Relaxed structures: InCu3O2

In InCu3O2, one O atom in 8 was replaced by N, F or P. All runs used one cell of 24 atoms, in which the atoms and the lattice relaxed.

N substituting for O in InCu3O2 (R-3m), 1 in 8, relaxed in PBE (VASP):
{"group": "R3m", "cell": {"a": 11.798, "c": 9.791}, "sites": [["Cu", "9b", 0.0832, 0.1663, 0.6688], ["Cu", "9b", 0.1652, 0.0826, 0.3313], ["Cu", "18c", 0.0011, 0.249, 0.0025], ["In", "3a", 0, 0, 0.9702], ["In", "9b", 0.167, 0.3339, 0.336], ["N", "3a", 0, 0, 0.7402], ["O", "3a", 0, 0, 0.2525], ["O", "9b", 0.1679, 0.3358, 0.5934], ["O", "9b", 0.1679, 0.3358, 0.0778]]}

P substituting for O in InCu3O2 (R-3m), 1 in 8, relaxed in PBE (VASP):
{"group": "R3m", "cell": {"a": 11.975, "c": 9.95}, "sites": [["Cu", "9b", 0.0999, 0.1998, 0.6609], ["Cu", "9b", 0.1622, 0.0811, 0.3313], ["Cu", "18c", 0.0097, 0.2486, 0.004], ["In", "3a", 0, 0, 0.0035], ["In", "9b", 0.1726, 0.3452, 0.3363], ["O", "3a", 0, 0, 0.2508], ["O", "9b", 0.1721, 0.3442, 0.081], ["O", "9b", 0.1838, 0.3676, 0.5889], ["P", "3a", 0, 0, 0.7268]]}
